Crystal record: RuAuZn2 (P4/mmm)

This crystal was modelled from RuCuZn2 (P4/mmm) by replacing Cu by Au.

How was it computed?
We optimised the atoms and lattice with plane-wave r2SCAN, keeping the symmetry. For comparison we relaxed it with the hybrid HSE06.

Computing times, on virtual CPUs of a shared AMD EPYC server
Method | k-points | One run
r2SCAN | 9×9×11 | 30 s on 1 CPU
r2SCAN+SOC | 9×9×11 | 40 s on 1 CPU
HSE06 | 7×7×9 | 43 s on 2 CPUs
One run is the wall time to compute the 4-atom cell from scratch, at fixed geometry with those k-points, plus any analysis of its bands, orbitals and charges, which differs between methods.

The plasma energy is the unscreened one, from the bands' slopes on the Fermi surface, which was sampled on a fine grid of its own, and not on the k-mesh. It is not the plasmon's energy, which is shifted by transitions between bands. Among metals that have been measured, Drude fits to optical data mostly come within 10% of such values for simple and noble metals. They are up to about 40% lower for transition metals and their compounds, and lower still for strongly correlated ones. The mean over directions is a root mean square. Spin-orbit coupling can matter with Au: in tests on metals with 5d elements, it lowered the plasma energy by 5% typically and 17% at most. The resistivity is only the part that phonons cause in a perfect, ordered crystal, by the Boltzmann equation with harmonic phonons and no thermal expansion. In tests, half of 74 compounds measured 1.1 to 2 times r2SCAN's value, or 1.2 to 2.1 times PBEsol's, in part from their defects. A quarter measured more, carbides often several times as much, and a few about a third less than was computed. Spin-orbit coupling is left out, and can matter with Au: in tests with Ta, W, Re, Ir and Pt, leaving it out put the resistivity 4 to 36% low. The mean over directions is the inverse of the mean conductivity, and is near a polycrystal's value. HSE06 tends to make a metal's bands too wide and its moments too large, so a GGA is often nearer to measurement.

Where are the atoms?
The crystal is tetragonal (P4/mmm). Its primitive cell in fractional coordinates:
a, b, c = 4.114, 4.114, 3.373 Å; α, β, γ = 90°, 90°, 90°
Au 0.5 0.5 0
Zn 0 0.5 0.5
Zn 0.5 0 0.5
Ru 0 0 0

What does the calculation predict?
Property | Method and value
Formation energy (eV/atom) | r2SCAN gives −0.166, HSE06 gives −0.190
Volume per atom (Å³) | r2SCAN gives 14.27, HSE06 gives 14.38
Resistivity from phonons at 300 K (mean over directions), in μΩ cm | r2SCAN gives 6.36
Drude plasma energy (mean over directions), in eV | r2SCAN gives 5.12

It has no band gap in r2SCAN, and the states at the Fermi level are mainly Ru d. It has none in HSE06 either.

What is known of its stability?
At 0 K, r2SCAN finds no imaginary vibration in a supercell of 144 atoms.